Relaxed structures: Li2AgP

Films of Li2AgP with (0001) faces were cut to different thicknesses. Each has the bulk's composition, and bare surfaces. Indices refer to the conventional cell of the ordered crystal (P63/mmc). The in-plane lattice was held at the bulk's, and all atoms relaxed.

The (0001) surface of Li2AgP (P63/mmc), 7.6 Å film, relaxed in PBEsol (VASP):
8
Lattice="4.2792 0 0 -2.1396 3.7059 0 0 0 19.3807" pbc="T T F"
Li 0 2.471 6.632
P 2.14 1.235 7.703
Ag 0 0 7.915
Li 0 2.471 9.147
Li 2.14 1.235 10.234
Ag 0 0 11.466
P 0 2.471 11.678
Li 2.14 1.235 12.748

The (0001) surface of Li2AgP (P63/mmc), 11.4 Å film, relaxed in PBEsol (VASP):
12
Lattice="4.2792 0 0 -2.1396 3.7059 0 0 0 23.1865" pbc="T T F"
Li 0 2.471 6.604
P 2.14 1.235 7.714
Ag 0 0 7.851
Li 0 2.471 9.107
Li 2.14 1.235 10.293
Ag 0 0 11.593
P 0 2.471 11.593
Li 2.14 1.235 12.894
Li 0 2.471 14.08
Ag 0 0 15.336
P 2.14 1.235 15.473
Li 0 2.471 16.583

The (0001) surface of Li2AgP (P63/mmc), 15.2 Å film, relaxed in PBEsol (VASP):
16
Lattice="4.2792 0 0 -2.1396 3.7059 0 0 0 26.9923" pbc="T T F"
Li 0 2.471 6.608
P 2.14 1.235 7.705
Ag 0 0 7.869
Li 0 2.471 9.117
Li 2.14 1.235 10.276
Ag 0 0 11.529
P 0 2.471 11.606
Li 2.14 1.235 12.864
Li 0 2.471 14.129
P 2.14 1.235 15.386
Ag 0 0 15.463
Li 0 2.471 16.717
Li 2.14 1.235 17.875
Ag 0 0 19.123
P 0 2.471 19.287
Li 2.14 1.235 20.384

The (0001) surface of Li2AgP (P63/mmc), 19.0 Å film, relaxed in PBEsol (VASP):
20
Lattice="4.2792 0 0 -2.1396 3.7059 0 0 0 30.7981" pbc="T T F"
Li 0 2.471 6.599
P 2.14 1.235 7.701
Ag 0 0 7.855
Li 0 2.471 9.108
Li 2.14 1.235 10.278
Ag 0 0 11.551
P 0 2.471 11.595
Li 2.14 1.235 12.873
Li 0 2.471 14.112
Ag 0 0 15.399
P 2.14 1.235 15.399
Li 0 2.471 16.686
Li 2.14 1.235 17.925
Ag 0 0 19.247
P 0 2.471 19.203
Li 2.14 1.235 20.52
Li 0 2.471 21.69
Ag 0 0 22.943
P 2.14 1.235 23.097
Li 0 2.471 24.199
